Relaxed structures: In2Ga4P3As3

In In2Ga4P3As3, every P atom was replaced by N or Sb. Each began in the structure of In2Ga4P3As3, and the atoms and the lattice relaxed within its symmetry.

In2Ga4N3As3 (P3m1), unstable to distortion according to a learned potential, relaxed in PBE (VASP):
{"group": "P3m1", "cell": {"a": 3.142, "c": 24.817}, "sites": [["As", "1a", 0, 0, 0.189], ["As", "1a", 0, 0, 0.6315], ["As", "1c", "2/3", "1/3", 0.4097], ["Ga", "1a", 0, 0, 0.7343], ["Ga", "1a", 0, 0, 0.9489], ["Ga", "1c", "2/3", "1/3", 0.5203], ["Ga", "1c", "2/3", "1/3", 0.842], ["In", "1a", 0, 0, 0.3038], ["In", "1c", "2/3", "1/3", 0.0664], ["N", "1a", 0, 0, 0.8688], ["N", "1c", "2/3", "1/3", 0.762], ["N", "1c", "2/3", "1/3", 0.9753]]}
